Relaxed structures from a DFT study of P on O's site in La2O3 (P-3m1)

They can include metastable forms and reference structures, such as a clean host or a free molecule. Learned potentials proposed many of the starting structures, and made any amorphous part.

A periodic cell (La24O35P, charge -1), relaxed in r2SCAN:
60
Lattice="7.8705 0 -6.1266 -3.9353 6.8161 -6.1266 3.9353 6.8161 6.1266" pbc="T T T"
P 3.941 6.816 -12.24
O 1.93 5.674 -8.181
O 5.928 5.653 -8.18
O 3.947 9.125 -8.177
La 3.917 4.536 -7.562
La 5.92 7.943 -7.561
La 1.965 7.974 -7.559
O 1.966 3.409 -6.117
O 5.874 3.384 -6.085
O 3.938 6.815 -6.079
O 7.872 6.813 -6.112
O -0.003 6.85 -6.092
O 5.941 10.207 -6.083
La 3.998 2.277 -4.625
La 1.985 5.678 -4.615
La 5.902 5.695 -4.617
La -0.028 9.027 -4.626
La 3.926 9.079 -4.617
La 7.836 9.145 -4.631
La 7.866 2.331 -4.478
La -1.922 5.65 -4.476
La 5.861 12.467 -4.478
O 3.945 4.553 -3.952
O 1.972 7.943 -3.952
O 0.068 4.534 -3.934
O 7.846 4.607 -3.928
O 5.895 7.955 -3.948
O 3.893 11.31 -3.938
O 5.887 1.143 -3.81
O -1.955 7.96 -3.813
O 7.873 11.342 -3.812
O 0.001 2.295 -2.286
O 9.821 5.67 -2.281
O 1.987 12.488 -2.286
O 3.977 2.323 -2.17
O 1.979 5.678 -2.154
O 5.901 5.693 -2.154
O 0.023 9.025 -2.168
O 3.928 9.079 -2.154
O 7.806 9.098 -2.169
La 2.013 1.163 -1.62
La 9.799 7.978 -1.618
La 0.002 11.306 -1.618
La 0.034 4.497 -1.471
La 3.951 4.556 -1.487
La 7.892 4.601 -1.474
La 1.972 7.935 -1.486
La 5.886 7.955 -1.479
La 3.877 11.351 -1.479
O 1.936 3.426 -0.016
O 5.894 3.413 0.009
O 3.933 6.816 -0.018
O 7.874 6.789 -0.013
O 1.997 10.247 -0.02
La 1.949 5.688 1.471
La 5.902 5.662 1.463
La 3.953 9.097 1.465
O 3.924 4.504 2.084
O 1.941 7.982 2.082
O 5.941 7.961 2.083

A periodic cell (La24O35P, charge +1), relaxed in r2SCAN:
60
Lattice="7.8705 0 -6.1266 -3.9353 6.8161 -6.1266 3.9353 6.8161 6.1266" pbc="T T T"
O 5.91 5.645 -8.283
O 1.918 5.694 -8.2
O 3.899 9.162 -8.221
La 3.897 4.606 -7.596
La 5.84 7.931 -7.625
La 1.94 7.99 -7.587
O 3.98 6.828 -6.159
O 6.031 3.422 -6.119
O -0.037 6.892 -6.144
O 5.933 9.977 -6.112
La 1.993 5.669 -4.685
La -0.088 9.033 -4.673
La 3.918 2.264 -4.648
La 6.002 5.683 -4.594
La 3.967 9.031 -4.621
La 7.82 9.083 -4.607
La 7.816 2.433 -4.482
La -1.944 5.609 -4.529
La 5.815 12.488 -4.497
O 0.036 4.528 -4.03
O 3.992 4.554 -4.039
O -2.09 7.932 -4.033
O 1.95 7.96 -4.049
O 3.895 11.289 -3.967
O 5.859 1.165 -3.871
O 5.915 7.903 -3.917
O 7.829 11.329 -3.876
O 8.084 4.71 -3.708
O 0.026 2.323 -2.298
O 2.004 5.679 -2.254
O -0.03 8.929 -2.272
O 3.948 2.326 -2.213
O 5.939 5.655 -2.179
O 3.919 9.058 -2.172
O 2.004 12.451 -2.239
O 7.787 9.154 -2.134
La 2.033 1.148 -1.63
La 0.045 4.544 -1.56
La 3.979 4.56 -1.578
La 1.971 7.914 -1.595
La 9.798 8.245 -1.564
La 5.889 7.929 -1.473
La 0.146 11.124 -1.547
La 3.922 11.323 -1.495
La 7.839 4.582 -1.335
O 10.331 5.986 -0.904
O 5.924 3.513 -0.08
P 11.684 6.765 -0.072
O 1.913 10.158 -0.073
O 1.936 3.519 -0.026
O 0.035 6.721 0.005
O 3.902 6.785 -0.019
O 7.662 6.807 0.03
O 5.872 10.207 0.02
La 1.996 5.703 1.26
La 5.86 5.651 1.505
La 3.937 9.059 1.462
O 5.902 7.947 2.131
O 3.82 4.526 2.222
O 1.939 7.888 2.214

A periodic cell (La24O35P, charge +3), relaxed in r2SCAN:
60
Lattice="7.8705 0 -6.1266 -3.9353 6.8161 -6.1266 3.9353 6.8161 6.1266" pbc="T T T"
P 3.971 6.927 -12.063
O 3.978 9.111 -8.478
O 1.929 5.747 -8.339
O 5.872 5.757 -8.32
La 3.876 4.589 -7.584
La 2.042 7.965 -7.496
La 5.819 7.949 -7.399
O 0.251 6.936 -6.121
O 3.899 6.898 -6.082
O 7.773 6.941 -6.118
O 2.069 3.45 -6.028
O 6.017 3.586 -5.982
O 1.89 10.046 -6.046
O 5.805 10.135 -6.014
O -2.561 7.537 -5.157
O 6.595 0.745 -5.125
La 3.927 2.34 -4.757
La 7.936 2.761 -4.661
La 0.02 9.038 -4.673
La 1.984 5.704 -4.551
La 5.777 12.188 -4.562
La -1.983 5.319 -4.526
La 5.867 5.738 -4.521
La 7.817 9.004 -4.504
La 3.847 9.055 -4.426
O 0.063 4.536 -3.955
O 3.936 4.54 -3.945
O 7.939 4.851 -3.832
O 1.916 7.96 -3.807
O 5.831 7.964 -3.805
O 7.807 11.226 -3.792
O 3.812 11.29 -3.78
O 4.162 2.218 -2.396
O -0.24 8.956 -2.311
O 0.063 2.377 -2.193
O 5.874 5.643 -2.081
O 1.998 5.694 -2.087
O 9.94 5.733 -2.006
O 7.844 9.084 -1.974
O 1.937 12.579 -2.01
O 3.883 9.111 -1.946
La 2.098 1.25 -1.609
La 9.858 8.064 -1.551
La 0.009 11.213 -1.563
La 3.957 4.516 -1.514
La 0.01 4.638 -1.515
La 7.905 4.626 -1.449
La 5.853 7.92 -1.404
La 1.87 7.956 -1.435
La 3.913 11.422 -1.411
O 1.997 3.515 0.098
O 7.76 6.64 0.112
O 3.958 6.783 0.127
O 1.81 10.19 0.052
La 4 9.075 1.506
La 5.897 5.698 1.556
La 2.121 5.764 1.561
O 5.971 8.002 2.127
O 3.972 4.475 2.202
O 1.993 8.014 2.195

A periodic cell (La24O35P, atomic moments summing to 0.6 μB), relaxed in r2SCAN:
60
Lattice="7.8705 0 -6.1266 -3.9353 6.8161 -6.1266 3.9353 6.8161 6.1266" pbc="T T T"
P 3.935 6.817 -12.241
O 5.941 5.633 -8.199
O 1.907 5.671 -8.2
O 3.957 9.146 -8.199
La 3.905 4.562 -7.583
La 5.902 7.918 -7.583
La 1.997 7.969 -7.584
O 1.967 3.409 -6.114
O 5.896 3.384 -6.087
O -0.015 6.838 -6.09
O 3.935 6.815 -6.112
O 7.872 6.814 -6.113
O 1.966 10.226 -6.115
O 5.93 10.228 -6.087
La 4.014 2.279 -4.636
La 1.994 5.661 -4.608
La 5.908 5.712 -4.609
La -0.034 9.017 -4.635
La 3.906 9.076 -4.608
La 7.826 9.153 -4.636
La 7.879 2.379 -4.484
La -1.88 5.618 -4.483
La 5.806 12.45 -4.483
O 3.959 4.553 -3.955
O 1.964 7.928 -3.955
O 5.884 7.968 -3.955
O 5.935 1.128 -3.852
O 0.068 4.508 -3.922
O 7.87 4.621 -3.921
O -1.991 7.928 -3.852
O 3.869 11.32 -3.922
O 7.862 11.392 -3.852
O 0.009 2.242 -2.246
O 4.003 2.314 -2.18
O 9.862 5.704 -2.246
O 0.001 9.01 -2.177
O 7.803 9.127 -2.179
O 1.936 12.506 -2.247
O 1.987 5.665 -2.146
O 5.909 5.705 -2.147
O 3.912 9.081 -2.147
La 2.066 1.183 -1.616
La 9.75 8.015 -1.615
La -0.008 11.252 -1.615
La 0.046 4.481 -1.463
La 3.968 4.557 -1.492
La 7.904 4.615 -1.465
La 1.964 7.92 -1.492
La 5.878 7.973 -1.492
La 3.857 11.353 -1.464
O 1.943 3.404 -0.011
O 3.937 6.818 0.012
O 7.885 6.798 -0.012
O 1.976 10.248 -0.012
La 1.968 5.713 1.486
La 5.874 5.664 1.485
La 3.965 9.071 1.485
O 3.914 4.487 2.101
O 1.93 8 2.1
O 5.964 7.962 2.099

A periodic cell (La24O35P, charge +2, atomic moments summing to 0.6 μB), relaxed in r2SCAN:
60
Lattice="7.8705 0 -6.1266 -3.9353 6.8161 -6.1266 3.9353 6.8161 6.1266" pbc="T T T"
O 5.922 5.634 -8.295
O 1.883 5.687 -8.222
O 3.903 9.167 -8.227
La 3.883 4.636 -7.618
La 5.827 7.912 -7.637
La 1.966 7.979 -7.609
O 3.954 6.827 -6.186
O 6.011 3.441 -6.123
O -0.046 6.873 -6.142
O 5.926 10.064 -6.14
La 3.94 2.269 -4.653
La 2.001 5.65 -4.667
La -0.091 9.02 -4.676
La 5.995 5.697 -4.591
La 3.937 9.035 -4.617
La 7.812 9.095 -4.615
La 7.84 2.467 -4.478
La -1.906 5.596 -4.537
La 5.755 12.454 -4.478
O -2.114 7.91 -4.051
O 1.948 7.947 -4.052
O 0.045 4.504 -4.007
O 3.999 4.549 -4.035
O 5.911 1.132 -3.928
O 5.898 7.924 -3.945
O 3.866 11.303 -3.942
O 7.819 11.389 -3.935
O 8.086 4.722 -3.7
O 0.026 2.279 -2.253
O -0.041 8.89 -2.275
O 3.965 2.301 -2.22
O 2.015 5.661 -2.234
O 5.933 5.672 -2.176
O 3.912 9.057 -2.175
O 7.761 9.194 -2.173
O 1.949 12.466 -2.183
La 2.072 1.17 -1.611
La 3.993 4.55 -1.576
La 1.975 7.892 -1.599
La 9.743 8.297 -1.551
La 0.056 4.532 -1.548
La 5.884 7.946 -1.483
La 0.142 11.052 -1.535
La 3.892 11.314 -1.463
La 7.825 4.587 -1.327
O 10.462 6.068 -0.978
O 5.918 3.514 -0.071
P 11.688 6.771 -0.105
O 1.916 10.13 -0.067
O 1.941 3.484 -0.013
O 0.033 6.727 0.011
O 3.923 6.787 0.018
O 7.742 6.81 0.004
O 5.881 10.2 0.017
La 1.996 5.718 1.283
La 5.824 5.652 1.543
La 3.951 9.038 1.49
O 3.811 4.506 2.241
O 1.921 7.903 2.231
O 5.933 7.94 2.15

A periodic cell (La24O35P, charge +5), relaxed in r2SCAN:
60
Lattice="7.8705 0 -6.1266 -3.9353 6.8161 -6.1266 3.9353 6.8161 6.1266" pbc="T T T"
O 1.952 5.768 -8.444
O 5.935 5.796 -8.367
O 3.985 9.161 -8.44
La 3.915 4.672 -7.679
La 2.113 7.949 -7.504
La 5.852 7.981 -7.425
O 0.155 6.812 -6.203
O 3.917 6.863 -6.152
O 1.856 10.091 -6.073
O 1.948 3.474 -6.043
O 5.953 3.616 -6.008
O 5.89 10.128 -6.038
P 7.988 0.305 -5.9
O 6.695 0.76 -5.073
O -2.545 7.603 -5.054
La 3.851 2.403 -4.767
La 0.015 9.123 -4.675
La 5.801 12.183 -4.662
La 7.922 2.861 -4.628
La -1.835 5.309 -4.562
La 1.902 5.629 -4.539
La 5.794 5.756 -4.526
La 3.829 9.042 -4.505
La 7.847 9.054 -4.546
O 7.893 11.339 -3.961
O 3.862 4.57 -3.942
O 1.879 7.928 -3.929
O 5.845 7.982 -3.898
O 3.833 11.311 -3.941
O 7.898 4.937 -3.799
O 0.047 4.258 -3.69
O 4.265 2.224 -2.445
O -0.211 9.006 -2.334
O 1.951 5.703 -2.119
O 5.822 5.666 -2.077
O 3.855 9.09 -2.065
O 7.736 9.197 -2.091
O 1.981 12.531 -2.096
O 9.909 5.707 -1.93
La 2.417 1.08 -1.598
La 3.916 4.532 -1.51
La 5.817 7.941 -1.507
La 1.842 7.95 -1.536
La 0.024 11.246 -1.548
La 3.971 11.381 -1.536
La 7.835 4.619 -1.438
La 0.001 4.728 -1.368
La 9.526 7.959 -1.446
O 0.098 1.389 -0.947
O -0.034 6.889 -0.072
O 7.776 6.848 -0.009
O 1.984 3.629 0.145
O 3.919 6.813 0.118
O 1.942 10.172 0.059
La 3.962 9.013 1.283
La 5.869 5.721 1.527
La 2.111 5.811 1.618
O 3.977 4.527 2.224
O 5.909 8.042 2.209
O 2.045 8.09 2.344

A periodic cell (La24O35P, charge +4, atomic moments summing to 0.6 μB), relaxed in r2SCAN:
60
Lattice="7.8705 0 -6.1266 -3.9353 6.8161 -6.1266 3.9353 6.8161 6.1266" pbc="T T T"
P 3.971 6.902 -12.04
O 3.983 9.099 -8.481
O 1.906 5.758 -8.375
O 5.899 5.742 -8.349
La 3.864 4.634 -7.636
La 2.049 7.965 -7.483
La 5.837 7.932 -7.395
O 0.215 6.907 -6.109
O 3.901 6.87 -6.108
O 7.767 6.942 -6.117
O 2.066 3.473 -6.034
O 1.893 10.047 -6.046
O 5.788 10.141 -6.007
O 5.996 3.578 -5.938
O 6.651 0.74 -5.192
O -2.608 7.543 -5.245
La 3.922 2.395 -4.775
La 0.038 9.055 -4.677
La 7.934 2.801 -4.639
La 5.703 12.174 -4.58
La -1.893 5.302 -4.544
La 1.981 5.685 -4.536
La 5.865 5.752 -4.507
La 7.802 9.04 -4.534
La 3.837 9.043 -4.426
O 0.08 4.465 -3.886
O 3.931 4.563 -3.915
O 7.82 11.317 -3.894
O 7.937 4.871 -3.81
O 1.913 7.94 -3.812
O 5.835 7.979 -3.812
O 3.782 11.282 -3.785
O 4.192 2.224 -2.41
O -0.235 8.96 -2.316
O 0.058 2.269 -2.055
O 1.987 5.675 -2.057
O 5.873 5.664 -2.053
O 9.953 5.724 -1.995
O 3.875 9.102 -1.958
O 7.827 9.137 -2.032
O 1.926 12.586 -2.009
La 2.181 1.238 -1.635
La 9.769 8.038 -1.565
La 0.016 11.202 -1.58
La 3.964 4.518 -1.499
La 0.013 4.603 -1.475
La 7.896 4.618 -1.442
La 1.866 7.937 -1.434
La 5.844 7.947 -1.411
La 3.91 11.403 -1.411
O 2.003 3.512 0.148
O 7.81 6.673 0.105
O 3.956 6.802 0.15
O 1.858 10.206 0.068
La 5.885 5.708 1.543
La 3.994 9.025 1.538
La 2.119 5.768 1.561
O 5.989 8.006 2.128
O 3.982 4.483 2.205
O 1.964 8.023 2.208

A periodic cell (La24O35P, charge -1), relaxed in r2SCAN:
60
Lattice="7.8705 0 -6.1266 -3.9353 6.8161 -6.1266 3.9353 6.8161 6.1266" pbc="T T T"
O 1.93 5.536 -8.348
O 6.002 5.623 -8.265
P 3.936 9.087 -7.899
La 3.975 4.562 -7.629
La 1.671 7.72 -7.642
La 6.253 7.814 -7.645
O -0.059 6.671 -6.192
O 5.91 3.369 -6.116
O 3.913 6.403 -5.979
O 6.273 10.414 -5.979
La 3.928 9.085 -4.805
La 3.887 2.216 -4.616
La 7.872 2.273 -4.564
La 2.012 5.615 -4.637
La 5.817 5.648 -4.636
La -1.895 5.668 -4.607
La 0.012 9.176 -4.637
La 7.905 9.158 -4.637
La 5.978 12.44 -4.635
O 1.989 7.937 -4.107
O 5.899 7.983 -4.109
O 3.914 11.342 -4.112
O 5.839 1.082 -3.961
O 7.855 4.627 -3.964
O -1.889 7.925 -3.96
O 3.934 4.43 -3.905
O 0.035 4.513 -3.922
O 7.969 11.414 -3.898
O 3.932 9.085 -2.296
O 0.001 2.273 -2.16
O 1.994 5.684 -2.204
O 5.799 5.783 -2.224
O 0.143 9.129 -2.224
O 7.853 9.108 -2.203
O 1.957 12.468 -2.205
O 3.832 2.212 -2.142
O 9.84 5.799 -2.143
La 2.055 7.929 -1.565
La 5.874 8.04 -1.569
La 3.871 11.291 -1.573
La 1.884 1.081 -1.479
La 0.083 4.5 -1.475
La 3.934 4.499 -1.51
La 7.818 4.912 -1.522
La 9.837 8.052 -1.476
La -0.038 11.386 -1.499
O 0.149 6.839 -0.063
O 7.777 6.934 -0.067
O 0.035 0.031 0.013
O 1.929 3.42 0.007
O 3.886 6.889 -0.012
O 5.858 10.141 -0.014
O 2.061 10.229 -0.012
O 5.551 3.632 0.146
La 1.94 5.748 1.511
La 5.83 5.671 1.489
La 3.936 9.085 1.494
O 3.838 4.6 2.224
O 5.862 7.934 2.204
O 1.975 7.996 2.206

A periodic cell (La24O35P, charge +1), relaxed in r2SCAN:
60
Lattice="7.8705 0 -6.1266 -3.9353 6.8161 -6.1266 3.9353 6.8161 6.1266" pbc="T T T"
O 5.913 5.461 -8.4
O 1.937 5.668 -8.321
La 3.892 4.524 -7.657
La 6.279 7.611 -7.7
P 4.185 9.238 -7.614
La 1.773 7.828 -7.457
O 5.458 9.961 -6.627
O -0.016 6.725 -6.236
O 7.833 0.167 -6.067
O 5.992 3.343 -6.066
O 3.935 6.332 -6.04
La -1.967 5.588 -4.682
La 3.894 9.135 -4.671
La 7.958 2.345 -4.567
La 2.029 5.606 -4.599
La 5.819 5.664 -4.615
La 7.961 9.022 -4.635
La 0.001 9.139 -4.596
La 5.907 12.69 -4.563
La 3.974 2.248 -4.532
O 7.752 11.319 -4.197
O 1.977 7.924 -4.066
O 5.894 8.028 -4.081
O 0.032 4.517 -3.996
O 3.948 11.411 -4.045
O 7.855 4.661 -3.879
O -1.898 7.85 -3.946
O 3.955 4.454 -3.842
O 6.007 1.225 -3.728
O 0.066 2.276 -2.218
O 1.973 5.673 -2.163
O 5.782 5.853 -2.173
O 0.108 9.085 -2.152
O 3.933 9.124 -2.223
O 7.888 9.082 -2.249
O 3.892 2.233 -2.061
O 9.893 5.794 -2.109
O 1.893 12.444 -2.133
La 5.886 8.106 -1.55
La 1.936 1.093 -1.47
La 0.07 4.46 -1.52
La 3.939 4.54 -1.453
La 7.81 5.066 -1.504
La 2.068 7.923 -1.531
La 9.91 8.075 -1.465
La -0.047 11.341 -1.487
La 3.899 11.359 -1.531
O 0.103 6.792 -0.021
O 3.895 6.849 0.05
O 8 6.988 0.037
O 2.032 10.194 0.003
O 5.947 10.183 -0.049
O 1.888 3.407 0.073
O 5.564 3.608 0.194
La 1.965 5.715 1.527
La 5.813 5.667 1.542
La 3.977 9.067 1.481
O 5.94 7.933 2.202
O 1.995 7.978 2.185
O 3.853 4.553 2.298

A periodic cell (La24O35P, charge +3), relaxed in r2SCAN:
60
Lattice="7.8705 0 -6.1266 -3.9353 6.8161 -6.1266 3.9353 6.8161 6.1266" pbc="T T T"
O 5.296 8.205 -9.792
P 3.91 7.448 -9.207
O 5.909 5.766 -8.381
O 1.865 5.774 -8.184
La 3.913 4.602 -7.681
La 1.777 7.973 -7.257
La 5.978 7.908 -7.229
O 5.655 10.135 -6.274
O 2.17 10.166 -6.293
O 5.791 3.506 -6.094
O -0.224 7.004 -6.078
O 2.135 3.409 -6.048
O 3.972 6.745 -5.923
La 7.842 2.586 -5.334
La -2.121 5.671 -4.684
La 3.966 2.338 -4.636
La 2.068 5.669 -4.598
La 7.939 9.035 -4.576
La 5.913 12.553 -4.551
La 5.894 5.661 -4.518
La 3.927 9.119 -4.513
La -0.204 9.013 -4.441
O -0.023 4.608 -4.082
O 7.765 11.227 -4.074
O 1.881 8.006 -4.004
O 5.93 7.973 -3.969
O 7.897 4.41 -3.933
O 3.96 11.39 -3.908
O 3.966 4.516 -3.843
O 6.466 1.397 -3.661
O 3.993 2.216 -2.227
O 9.877 5.647 -2.249
O 2.023 5.706 -2.195
O 7.914 9.101 -2.171
O 1.941 12.485 -2.213
O 0.005 2.37 -2.073
O 5.952 5.723 -2.094
O -0.076 9.001 -2.087
O 3.957 9.107 -2.079
La -0.01 4.714 -1.72
La 1.998 1.115 -1.623
La 9.835 7.885 -1.603
La 3.986 4.535 -1.467
La 7.918 4.587 -1.497
La 1.992 7.952 -1.497
La 5.946 7.989 -1.494
La 0.003 11.341 -1.516
La 3.876 11.383 -1.483
O 2.084 3.397 0.038
O -0.007 6.744 -0.023
O 3.933 6.777 0.023
O 8.077 6.795 0.017
O 1.939 10.271 -0.004
La 2.036 5.643 1.485
La 5.92 5.667 1.493
La 3.97 9.117 1.481
O 4.003 4.444 2.145
O 2.042 7.936 2.133
O 5.929 7.952 2.091
O 3.91 6.81 6.053

A periodic cell (La24O35P, atomic moments summing to 0.6 μB), relaxed in r2SCAN:
60
Lattice="7.8705 0 -6.1266 -3.9353 6.8161 -6.1266 3.9353 6.8161 6.1266" pbc="T T T"
O 1.918 5.584 -8.308
O 5.981 5.566 -8.308
P 3.961 9.098 -7.832
La 3.94 4.548 -7.63
La 6.272 7.712 -7.631
La 1.675 7.74 -7.536
O -0.052 6.708 -6.224
O 7.862 0.092 -6.103
O 5.953 3.341 -6.088
O 6.027 10.411 -6.079
O 3.939 6.368 -6.002
La 3.94 9.134 -4.733
La 3.934 2.218 -4.571
La 7.892 2.282 -4.61
La -1.919 5.646 -4.626
La 2.049 5.604 -4.607
La 5.841 5.643 -4.61
La 7.892 9.147 -4.645
La 0.01 9.164 -4.601
La 5.931 12.502 -4.605
O 1.994 7.933 -4.084
O 5.903 7.989 -4.092
O 0.046 4.527 -3.962
O 3.897 11.378 -4.032
O 7.902 11.403 -3.967
O 3.969 4.436 -3.856
O 7.867 4.603 -3.904
O -1.898 7.906 -3.926
O 5.909 1.124 -3.846
O 0.011 2.275 -2.204
O 2.012 5.676 -2.18
O 5.831 5.799 -2.175
O 9.856 5.817 -2.161
O 0.121 9.098 -2.163
O 3.946 9.096 -2.247
O 7.857 9.11 -2.235
O 1.912 12.468 -2.166
O 3.859 2.214 -2.095
La 1.893 1.092 -1.48
La 0.094 4.486 -1.504
La 3.957 4.51 -1.469
La 7.856 4.98 -1.471
La 2.072 7.921 -1.547
La 5.897 8.059 -1.54
La 9.849 8.065 -1.5
La 3.854 11.321 -1.54
La -0.067 11.373 -1.472
O 0.11 6.769 -0.064
O 1.895 3.395 0.031
O 3.901 6.866 0.014
O 7.884 6.953 -0.03
O 5.931 10.15 0
O 2.037 10.247 0.005
O 5.58 3.604 0.173
La 1.935 5.737 1.516
La 5.809 5.666 1.532
La 3.949 9.084 1.484
O 5.891 7.935 2.203
O 1.955 8.005 2.154
O 3.829 4.571 2.257

A periodic cell (La24O35P, charge +2, atomic moments summing to 0.6 μB), relaxed in r2SCAN:
60
Lattice="7.8705 0 -6.1266 -3.9353 6.8161 -6.1266 3.9353 6.8161 6.1266" pbc="T T T"
O 5.915 5.438 -8.41
O 1.93 5.682 -8.308
La 6.31 7.568 -7.687
P 4.167 9.186 -7.743
La 3.892 4.558 -7.647
La 1.709 7.837 -7.456
O 5.353 9.803 -6.739
O -0.037 6.739 -6.25
O 7.847 0.191 -6.06
O 6.02 3.343 -6.063
O 3.986 6.562 -6.088
La 7.948 2.307 -4.66
La -1.962 5.597 -4.686
La 2.028 5.617 -4.603
La 5.876 5.68 -4.595
La 7.978 9.031 -4.616
La -0.004 9.149 -4.575
La 3.875 9.089 -4.631
La 3.969 2.286 -4.547
La 5.914 12.714 -4.545
O 7.741 11.332 -4.205
O 5.915 8.048 -4.067
O 3.973 11.397 -4.09
O 0.046 4.525 -4.015
O 1.958 7.923 -4.048
O 3.974 4.509 -3.891
O -1.878 7.856 -3.931
O 7.851 4.584 -3.776
O 5.994 1.247 -3.715
O 0.053 2.262 -2.227
O 1.979 5.675 -2.184
O 5.801 5.871 -2.162
O 3.923 9.113 -2.231
O 7.907 9.132 -2.242
O 3.871 2.267 -2.083
O 0.11 9.083 -2.112
O 1.91 12.443 -2.143
O 9.87 5.745 -2.019
La 1.932 1.099 -1.492
La 0.081 4.447 -1.534
La 3.941 4.565 -1.461
La 2.074 7.908 -1.497
La 5.909 8.132 -1.542
La 9.896 8.06 -1.469
La -0.004 11.342 -1.48
La 3.907 11.347 -1.536
La 7.767 5.056 -1.404
O 5.954 10.208 -0.062
O 0.088 6.712 0.008
O 3.886 6.835 0.05
O 7.953 7.011 0.015
O 2.039 10.194 0.012
O 1.882 3.42 0.084
O 5.615 3.587 0.161
La 5.816 5.668 1.544
La 3.972 9.059 1.486
La 1.937 5.674 1.58
O 1.987 7.946 2.201
O 5.943 7.934 2.188
O 3.862 4.554 2.308

A periodic cell (La24O35P, charge +5), relaxed in r2SCAN:
60
Lattice="7.8705 0 -6.1266 -3.9353 6.8161 -6.1266 3.9353 6.8161 6.1266" pbc="T T T"
O 5.242 8.429 -9.712
P 3.94 9.085 -9.065
O 5.898 5.839 -8.448
O 1.874 5.801 -8.164
La 3.938 4.631 -7.625
La 5.979 7.822 -7.199
La 1.825 7.955 -7.208
O 2.15 3.416 -6.059
O 5.912 3.503 -6.145
O 7.794 6.497 -6.097
O 3.947 6.857 -6.141
O -0.234 7.041 -6.098
O 2.001 10.19 -6.145
O 5.86 10.222 -6.133
La 7.869 2.268 -5.723
La 3.97 2.352 -4.726
La -2.054 5.676 -4.717
La 2.068 5.637 -4.6
La 7.86 9.201 -4.597
La 3.936 9.092 -4.473
La 6.037 5.563 -4.435
La -0.164 9.03 -4.433
La 5.932 12.668 -4.433
O -0.008 4.587 -4.131
O 5.926 7.897 -3.989
O 1.913 7.962 -3.98
O 3.967 11.407 -3.977
O 4.038 4.573 -3.922
O 7.795 11.439 -3.914
O 6.654 1.47 -3.58
O 7.786 3.726 -3.58
O 4.076 2.195 -2.335
O 9.698 5.595 -2.332
O -0.002 2.27 -2.162
O 2.017 5.656 -2.219
O 7.869 9.139 -2.214
O 1.922 12.468 -2.214
O 6.055 5.698 -2.044
O -0.06 8.948 -2.037
O 3.935 9.089 -2.04
La 2.111 1.106 -1.768
La -0.042 4.684 -1.768
La 9.738 7.837 -1.767
La 4.008 4.495 -1.504
La 1.981 7.886 -1.505
La 5.952 7.994 -1.51
La -0.078 11.322 -1.5
La 3.872 11.381 -1.503
La 7.943 4.666 -1.079
O 2.048 3.346 -0.023
O 11.708 6.771 -0.02
O 8.172 6.9 0.033
O 3.852 6.645 0.06
O 1.865 10.384 0.07
La 2.02 5.609 1.404
La 3.936 9.089 1.439
La 5.81 5.618 1.53
O 1.937 7.923 1.995
O 5.94 7.94 1.995
O 3.906 4.44 2.207

A periodic cell (La24O35P, charge +4, atomic moments summing to 0.6 μB), relaxed in r2SCAN:
60
Lattice="7.8705 0 -6.1266 -3.9353 6.8161 -6.1266 3.9353 6.8161 6.1266" pbc="T T T"
O 5.233 8.243 -9.757
P 3.912 7.54 -9.188
O 5.926 5.822 -8.411
O 1.859 5.778 -8.228
La 3.925 4.624 -7.661
La 1.724 7.928 -7.202
La 6.027 7.881 -7.151
O 2.17 10.134 -6.304
O 5.709 10.189 -6.217
O 5.795 3.52 -6.106
O -0.237 6.995 -6.066
O 2.136 3.414 -6.05
O 3.964 6.772 -5.979
La 7.848 2.598 -5.4
La 3.938 2.341 -4.657
La -2.054 5.629 -4.737
La 2.079 5.646 -4.588
La 5.857 12.477 -4.598
La 5.912 5.638 -4.498
La 3.913 9.098 -4.526
La 7.937 9.095 -4.547
La -0.194 9.028 -4.428
O -0.005 4.597 -4.083
O 1.871 7.988 -4.005
O 5.94 7.965 -3.992
O 7.797 11.325 -4.003
O 7.895 4.388 -3.939
O 3.936 11.367 -3.92
O 3.977 4.513 -3.846
O 6.523 1.387 -3.662
O 9.868 5.647 -2.251
O 4.016 2.188 -2.248
O 2.026 5.696 -2.193
O 7.904 9.118 -2.165
O 1.943 12.486 -2.211
O -0.002 2.365 -2.074
O 5.965 5.714 -2.083
O -0.095 8.999 -2.076
O 3.949 9.093 -2.087
La -0.02 4.717 -1.732
La 1.998 1.116 -1.638
La 9.822 7.884 -1.612
La 3.987 4.509 -1.471
La 7.918 4.563 -1.508
La 1.992 7.934 -1.492
La 5.941 7.987 -1.501
La -0.002 11.35 -1.518
La 3.882 11.368 -1.508
O 2.101 3.373 0.031
O 0.002 6.747 -0.03
O 3.922 6.776 0.024
O 8.086 6.788 0.032
O 11.789 6.832 -0.018
O 1.93 10.312 0.04
La 2.024 5.646 1.476
La 5.903 5.665 1.486
La 3.959 9.097 1.466
O 3.993 4.447 2.148
O 2.016 7.939 2.129
O 5.922 7.949 2.082
